Relaxed structures: Cd3Zn3Se5Te

In Cd3Zn3Se5Te, one Zn atom in 12 (site 2 of 3) was replaced by Ga or Au. All runs used one cell of 48 atoms, in which the atoms and the lattice relaxed.

Cd3Zn3Se5Te (P3m1), relaxed in r2SCAN+D3(BJ)-ATM:
{"group": "P3m1", "cell": {"a": 4.194, "c": 20.781}, "sites": [["Cd", "1a", 0, 0, 0.5106], ["Cd", "1b", "1/3", "2/3", 0.3357], ["Cd", "1b", "1/3", "2/3", 0.9899], ["Se", "1a", 0, 0, 0.0377], ["Se", "1a", 0, 0, 0.384], ["Se", "1a", 0, 0, 0.71], ["Se", "1b", "1/3", "2/3", 0.5581], ["Se", "1b", "1/3", "2/3", 0.8629], ["Te", "1b", "1/3", "2/3", 0.2007], ["Zn", "1a", 0, 0, 0.155], ["Zn", "1a", 0, 0, 0.828], ["Zn", "1b", "1/3", "2/3", 0.6757]]}

Ga substituting for Zn (site 2 of 3) in Cd3Zn3Se5Te (P3m1), 1 in 12, spin-polarized, relaxed in r2SCAN:
{"group": "P3m1", "cell": {"a": 8.464, "c": 20.833}, "sites": [["Cd", "1a", 0, 0, 0.0107], ["Cd", "1a", 0, 0, 0.6643], ["Cd", "1b", "1/3", "2/3", 0.491], ["Cd", "3d", 0.0002, 0.5001, 0.0092], ["Cd", "3d", 0.3348, 0.1674, 0.4895], ["Cd", "3d", 0.5005, 0.0009, 0.6642], ["Ga", "1a", 0, 0, 0.3204], ["Se", "1a", 0, 0, 0.1385], ["Se", "1a", 0, 0, 0.4414], ["Se", "1b", "1/3", "2/3", 0.29], ["Se", "1b", "1/3", "2/3", 0.6174], ["Se", "1b", "1/3", "2/3", 0.9622], ["Se", "3d", 0.0004, 0.5002, 0.1367], ["Se", "3d", 0.0014, 0.5007, 0.4428], ["Se", "3d", 0.3325, 0.1663, 0.9628], ["Se", "3d", 0.3329, 0.1665, 0.6162], ["Se", "3d", 0.3442, 0.1721, 0.2897], ["Te", "1a", 0, 0, 0.7997], ["Te", "3d", 0.5002, 0.0004, 0.7998], ["Zn", "1b", "1/3", "2/3", 0.1713], ["Zn", "1b", "1/3", "2/3", 0.8446], ["Zn", "3d", 0.0021, 0.501, 0.3253], ["Zn", "3d", 0.3331, 0.1665, 0.8452], ["Zn", "3d", 0.3355, 0.1678, 0.1706]]}

Ga substituting for Zn (site 2 of 3) in Cd3Zn3Se5Te (P3m1), 1 in 12, spin-polarized, relaxed in PBEsol:
{"group": "P3m1", "cell": {"a": 8.401, "c": 20.663}, "sites": [["Cd", "1a", 0, 0, 0.0106], ["Cd", "1a", 0, 0, 0.6643], ["Cd", "1b", "1/3", "2/3", 0.4914], ["Cd", "3d", 0.0003, 0.5001, 0.0091], ["Cd", "3d", 0.3347, 0.1674, 0.4897], ["Cd", "3d", 0.5005, 0.001, 0.6643], ["Ga", "1a", 0, 0, 0.3202], ["Se", "1a", 0, 0, 0.1384], ["Se", "1a", 0, 0, 0.4419], ["Se", "1b", "1/3", "2/3", 0.29], ["Se", "1b", "1/3", "2/3", 0.6178], ["Se", "1b", "1/3", "2/3", 0.9622], ["Se", "3d", 0.0004, 0.5002, 0.1366], ["Se", "3d", 0.0014, 0.5007, 0.4432], ["Se", "3d", 0.3325, 0.1663, 0.9629], ["Se", "3d", 0.3329, 0.1665, 0.6164], ["Se", "3d", 0.3438, 0.1719, 0.2897], ["Te", "1a", 0, 0, 0.7994], ["Te", "3d", 0.5003, 0.0005, 0.7995], ["Zn", "1b", "1/3", "2/3", 0.1708], ["Zn", "1b", "1/3", "2/3", 0.8443], ["Zn", "3d", 0.0026, 0.5013, 0.3253], ["Zn", "3d", 0.333, 0.1665, 0.845], ["Zn", "3d", 0.3354, 0.1677, 0.1702]]}

Ga substituting for Zn (site 2 of 3) in Cd3Zn3Se5Te (P3m1), 1 in 12, spin-polarized, relaxed in r2SCAN+D3(BJ)-ATM:
{"group": "P3m1", "cell": {"a": 8.424, "c": 20.755}, "sites": [["Cd", "1a", 0, 0, 0.011], ["Cd", "1a", 0, 0, 0.6645], ["Cd", "1b", "1/3", "2/3", 0.4912], ["Cd", "3d", 0.0002, 0.5001, 0.0093], ["Cd", "3d", 0.3346, 0.1673, 0.4894], ["Cd", "3d", 0.5006, 0.0011, 0.6644], ["Ga", "1a", 0, 0, 0.32], ["Se", "1a", 0, 0, 0.1386], ["Se", "1a", 0, 0, 0.441], ["Se", "1b", "1/3", "2/3", 0.2899], ["Se", "1b", "1/3", "2/3", 0.6175], ["Se", "1b", "1/3", "2/3", 0.9621], ["Se", "3d", 0.0004, 0.5002, 0.1368], ["Se", "3d", 0.0015, 0.5007, 0.4427], ["Se", "3d", 0.3325, 0.1662, 0.9628], ["Se", "3d", 0.3328, 0.1664, 0.6161], ["Se", "3d", 0.3442, 0.1721, 0.2897], ["Te", "1a", 0, 0, 0.7997], ["Te", "3d", 0.5002, 0.0005, 0.7997], ["Zn", "1b", "1/3", "2/3", 0.1712], ["Zn", "1b", "1/3", "2/3", 0.8446], ["Zn", "3d", 0.0023, 0.5012, 0.3252], ["Zn", "3d", 0.333, 0.1665, 0.8453], ["Zn", "3d", 0.3355, 0.1678, 0.1705]]}

Au substituting for Zn (site 2 of 3) in Cd3Zn3Se5Te (P3m1), 1 in 12, spin-polarized, relaxed in r2SCAN:
{"group": "P3m1", "cell": {"a": 8.426, "c": 20.951}, "sites": [["Au", "1a", 0, 0, 0.3221], ["Cd", "1a", 0, 0, 0.012], ["Cd", "1a", 0, 0, 0.6626], ["Cd", "1b", "1/3", "2/3", 0.488], ["Cd", "3d", 0.0018, 0.5009, 0.6646], ["Cd", "3d", 0.3333, 0.1667, 0.4906], ["Cd", "3d", 0.5, 0.0001, 0.0096], ["Se", "1a", 0, 0, 0.1379], ["Se", "1a", 0, 0, 0.447], ["Se", "1b", "1/3", "2/3", 0.29], ["Se", "1b", "1/3", "2/3", 0.6154], ["Se", "1b", "1/3", "2/3", 0.9619], ["Se", "3d", 0.0013, 0.5007, 0.1356], ["Se", "3d", 0.332, 0.166, 0.9621], ["Se", "3d", 0.3354, 0.1677, 0.6174], ["Se", "3d", 0.3438, 0.1719, 0.288], ["Se", "3d", 0.5006, 0.0013, 0.442], ["Te", "1a", 0, 0, 0.7985], ["Te", "3d", 0.5, 0, 0.7996], ["Zn", "1b", "1/3", "2/3", 0.1723], ["Zn", "1b", "1/3", "2/3", 0.8458], ["Zn", "3d", 0.3321, 0.1661, 0.8458], ["Zn", "3d", 0.3362, 0.1681, 0.1714], ["Zn", "3d", 0.5009, 0.0018, 0.3243]]}

Au substituting for Zn (site 2 of 3) in Cd3Zn3Se5Te (P3m1), 1 in 12, spin-polarized, relaxed in PBEsol:
{"group": "P3m1", "cell": {"a": 8.359, "c": 20.787}, "sites": [["Au", "1a", 0, 0, 0.3213], ["Cd", "1a", 0, 0, 0.0126], ["Cd", "1a", 0, 0, 0.6626], ["Cd", "1b", "1/3", "2/3", 0.488], ["Cd", "3d", 0.0018, 0.5009, 0.6645], ["Cd", "3d", 0.3324, 0.1662, 0.4907], ["Cd", "3d", 0.5001, 0.0001, 0.0098], ["Se", "1a", 0, 0, 0.1382], ["Se", "1a", 0, 0, 0.4459], ["Se", "1b", "1/3", "2/3", 0.2903], ["Se", "1b", "1/3", "2/3", 0.6154], ["Se", "1b", "1/3", "2/3", 0.9619], ["Se", "3d", 0.0014, 0.5007, 0.1356], ["Se", "3d", 0.3317, 0.1659, 0.9623], ["Se", "3d", 0.3353, 0.1676, 0.6174], ["Se", "3d", 0.3425, 0.1713, 0.2883], ["Se", "3d", 0.5008, 0.0016, 0.4423], ["Te", "1a", 0, 0, 0.7981], ["Te", "3d", 0.5001, 0.0001, 0.7993], ["Zn", "1b", "1/3", "2/3", 0.1722], ["Zn", "1b", "1/3", "2/3", 0.8457], ["Zn", "3d", 0.3321, 0.1661, 0.8458], ["Zn", "3d", 0.3365, 0.1683, 0.1713], ["Zn", "3d", 0.5011, 0.0022, 0.3242]]}

Au substituting for Zn (site 2 of 3) in Cd3Zn3Se5Te (P3m1), 1 in 12, spin-polarized, relaxed in r2SCAN+D3(BJ)-ATM:
{"group": "P3m1", "cell": {"a": 8.386, "c": 20.878}, "sites": [["Au", "1a", 0, 0, 0.3221], ["Cd", "1a", 0, 0, 0.0123], ["Cd", "1a", 0, 0, 0.6627], ["Cd", "1b", "1/3", "2/3", 0.4881], ["Cd", "3d", 0.0019, 0.501, 0.6649], ["Cd", "3d", 0.3336, 0.1668, 0.4907], ["Cd", "3d", 0.5001, 0.0001, 0.0098], ["Se", "1a", 0, 0, 0.138], ["Se", "1a", 0, 0, 0.4469], ["Se", "1b", "1/3", "2/3", 0.29], ["Se", "1b", "1/3", "2/3", 0.6153], ["Se", "1b", "1/3", "2/3", 0.9618], ["Se", "3d", 0.0014, 0.5007, 0.1357], ["Se", "3d", 0.3319, 0.1659, 0.9621], ["Se", "3d", 0.3356, 0.1678, 0.6173], ["Se", "3d", 0.3439, 0.172, 0.288], ["Se", "3d", 0.5006, 0.0012, 0.4418], ["Te", "1a", 0, 0, 0.7983], ["Te", "3d", 0.5, 0, 0.7996], ["Zn", "1b", "1/3", "2/3", 0.1722], ["Zn", "1b", "1/3", "2/3", 0.8458], ["Zn", "3d", 0.332, 0.166, 0.8458], ["Zn", "3d", 0.3362, 0.1681, 0.1713], ["Zn", "3d", 0.5008, 0.0016, 0.3242]]}
